Relaxed structures: TaW7

In TaW7, one Ta atom in 4 was replaced by Zr, Nb or Pb. All runs used one cell of 32 atoms, in which the atoms and the lattice relaxed.

TaW7 (P4/mmm), relaxed in r2SCAN+rVV10:
{"group": "P4/mmm", "cell": {"a": 4.488, "c": 6.35}, "sites": [["Ta", "1a", 0, 0, 0], ["W", "1b", 0, 0, 0.5], ["W", "1c", 0.5, 0.5, 0], ["W", "1d", 0.5, 0.5, 0.5], ["W", "4i", 0, 0.5, 0.2523]]}

TaW7 (P4/mmm), relaxed in HSE06:
{"group": "P4/mmm", "cell": {"a": 4.492, "c": 6.356}, "sites": [["Ta", "1a", 0, 0, 0], ["W", "1b", 0, 0, 0.5], ["W", "1c", 0.5, 0.5, 0], ["W", "1d", 0.5, 0.5, 0.5], ["W", "4i", 0, 0.5, 0.2525]]}

Zr substituting for Ta in TaW7 (P4/mmm), 1 in 4, relaxed in r2SCAN:
{"group": "I4/mmm", "cell": {"a": 9.013, "c": 12.758}, "sites": [["Ta", "2b", 0, 0, 0.5], ["Ta", "4c", 0, 0.5, 0], ["W", "4d", 0, 0.5, 0.25], ["W", "4e", 0, 0, 0.2507], ["W", "8f", 0.25, 0.25, 0.25], ["W", "8h", 0.2493, 0.2493, 0.5], ["W", "16n", 0, 0.2495, 0.3741], ["W", "16n", 0, 0.2521, 0.1273], ["Zr", "2a", 0, 0, 0]]}

Zr substituting for Ta in TaW7 (P4/mmm), 1 in 4, relaxed in PBEsol:
{"group": "I4/mmm", "cell": {"a": 8.967, "c": 12.691}, "sites": [["Ta", "2b", 0, 0, 0.5], ["Ta", "4c", 0, 0.5, 0], ["W", "4d", 0, 0.5, 0.25], ["W", "4e", 0, 0, 0.2506], ["W", "8f", 0.25, 0.25, 0.25], ["W", "8h", 0.2493, 0.2493, 0.5], ["W", "16n", 0, 0.2496, 0.3742], ["W", "16n", 0, 0.2518, 0.127], ["Zr", "2a", 0, 0, 0]]}

Zr substituting for Ta in TaW7 (P4/mmm), 1 in 4, relaxed in r2SCAN+rVV10:
{"group": "I4/mmm", "cell": {"a": 8.99, "c": 12.725}, "sites": [["Ta", "2b", 0, 0, 0.5], ["Ta", "4c", 0, 0.5, 0], ["W", "4d", 0, 0.5, 0.25], ["W", "4e", 0, 0, 0.2507], ["W", "8f", 0.25, 0.25, 0.25], ["W", "8h", 0.2493, 0.2493, 0.5], ["W", "16n", 0, 0.2496, 0.3741], ["W", "16n", 0, 0.252, 0.1272], ["Zr", "2a", 0, 0, 0]]}

Zr substituting for Ta in TaW7 (P4/mmm), 1 in 4, relaxed in HSE06:
{"group": "I4/mmm", "cell": {"a": 8.995, "c": 12.737}, "sites": [["Ta", "2b", 0, 0, 0.5], ["Ta", "4c", 0, 0.5, 0], ["W", "4d", 0, 0.5, 0.25], ["W", "4e", 0, 0, 0.2506], ["W", "8f", 0.25, 0.25, 0.25], ["W", "8h", 0.2494, 0.2494, 0.5], ["W", "16n", 0, 0.2496, 0.374], ["W", "16n", 0, 0.252, 0.1274], ["Zr", "2a", 0, 0, 0]]}

Nb substituting for Ta in TaW7 (P4/mmm), 1 in 4, relaxed in r2SCAN:
{"group": "I4/mmm", "cell": {"a": 9.0, "c": 12.732}, "sites": [["Nb", "2a", 0, 0, 0], ["Ta", "2b", 0, 0, 0.5], ["Ta", "4c", 0, 0.5, 0], ["W", "4d", 0, 0.5, 0.25], ["W", "4e", 0, 0, 0.2503], ["W", "8f", 0.25, 0.25, 0.25], ["W", "8h", 0.2497, 0.2497, 0.5], ["W", "16n", 0, 0.2498, 0.1261], ["W", "16n", 0, 0.2501, 0.3738]]}

Nb substituting for Ta in TaW7 (P4/mmm), 1 in 4, relaxed in PBEsol:
{"group": "I4/mmm", "cell": {"a": 8.956, "c": 12.67}, "sites": [["Nb", "2a", 0, 0, 0], ["Ta", "2b", 0, 0, 0.5], ["Ta", "4c", 0, 0.5, 0], ["W", "4d", 0, 0.5, 0.25], ["W", "4e", 0, 0, 0.2502], ["W", "8f", 0.25, 0.25, 0.25], ["W", "8h", 0.2497, 0.2497, 0.5], ["W", "16n", 0, 0.2497, 0.1259], ["W", "16n", 0, 0.2501, 0.3739]]}

Nb substituting for Ta in TaW7 (P4/mmm), 1 in 4, relaxed in r2SCAN+rVV10:
{"group": "I4/mmm", "cell": {"a": 8.977, "c": 12.701}, "sites": [["Nb", "2a", 0, 0, 0], ["Ta", "2b", 0, 0, 0.5], ["Ta", "4c", 0, 0.5, 0], ["W", "4d", 0, 0.5, 0.25], ["W", "4e", 0, 0, 0.2503], ["W", "8f", 0.25, 0.25, 0.25], ["W", "8h", 0.2497, 0.2497, 0.5], ["W", "16n", 0, 0.2498, 0.126], ["W", "16n", 0, 0.2501, 0.3738]]}

Nb substituting for Ta in TaW7 (P4/mmm), 1 in 4, relaxed in HSE06:
{"group": "I4/mmm", "cell": {"a": 8.983, "c": 12.711}, "sites": [["Nb", "2a", 0, 0, 0], ["Ta", "2b", 0, 0, 0.5], ["Ta", "4c", 0, 0.5, 0], ["W", "4d", 0, 0.5, 0.25], ["W", "4e", 0, 0, 0.2502], ["W", "8f", 0.25, 0.25, 0.25], ["W", "8h", 0.2497, 0.2497, 0.5], ["W", "16n", 0, 0.2496, 0.1261], ["W", "16n", 0, 0.2501, 0.3737]]}

Pb substituting for Ta in TaW7 (P4/mmm), 1 in 4, relaxed in r2SCAN:
{"group": "I4/mmm", "cell": {"a": 9.021, "c": 12.776}, "sites": [["Pb", "2a", 0, 0, 0], ["Ta", "2b", 0, 0, 0.5], ["Ta", "4c", 0, 0.5, 0], ["W", "4d", 0, 0.5, 0.25], ["W", "4e", 0, 0, 0.2501], ["W", "8f", 0.25, 0.25, 0.25], ["W", "8h", 0.2495, 0.2495, 0], ["W", "16n", 0, 0.2489, 0.3745], ["W", "16n", 0, 0.2554, 0.1292]]}

Pb substituting for Ta in TaW7 (P4/mmm), 1 in 4, relaxed in PBEsol:
{"group": "I4/mmm", "cell": {"a": 8.979, "c": 12.716}, "sites": [["Pb", "2a", 0, 0, 0], ["Ta", "2b", 0, 0, 0.5], ["Ta", "4c", 0, 0.5, 0], ["W", "4d", 0, 0.5, 0.25], ["W", "4e", 0, 0, 0.2503], ["W", "8f", 0.25, 0.25, 0.25], ["W", "8h", 0.2497, 0.2497, 0], ["W", "16n", 0, 0.249, 0.3746], ["W", "16n", 0, 0.2554, 0.1291]]}

Pb substituting for Ta in TaW7 (P4/mmm), 1 in 4, relaxed in r2SCAN+rVV10:
{"group": "I4/mmm", "cell": {"a": 8.999, "c": 12.743}, "sites": [["Pb", "2a", 0, 0, 0], ["Ta", "2b", 0, 0, 0.5], ["Ta", "4c", 0, 0.5, 0], ["W", "4d", 0, 0.5, 0.25], ["W", "4e", 0, 0, 0.2501], ["W", "8f", 0.25, 0.25, 0.25], ["W", "8h", 0.2495, 0.2495, 0], ["W", "16n", 0, 0.249, 0.3746], ["W", "16n", 0, 0.2553, 0.1291]]}

Pb substituting for Ta in TaW7 (P4/mmm), 1 in 4, relaxed in HSE06:
{"group": "I4/mmm", "cell": {"a": 9.003, "c": 12.754}, "sites": [["Pb", "2a", 0, 0, 0], ["Ta", "2b", 0, 0, 0.5], ["Ta", "4c", 0, 0.5, 0], ["W", "4d", 0, 0.5, 0.25], ["W", "4e", 0, 0, 0.2499], ["W", "8f", 0.25, 0.25, 0.25], ["W", "8h", 0.2492, 0.2492, 0], ["W", "16n", 0, 0.2489, 0.3745], ["W", "16n", 0, 0.2553, 0.1292]]}
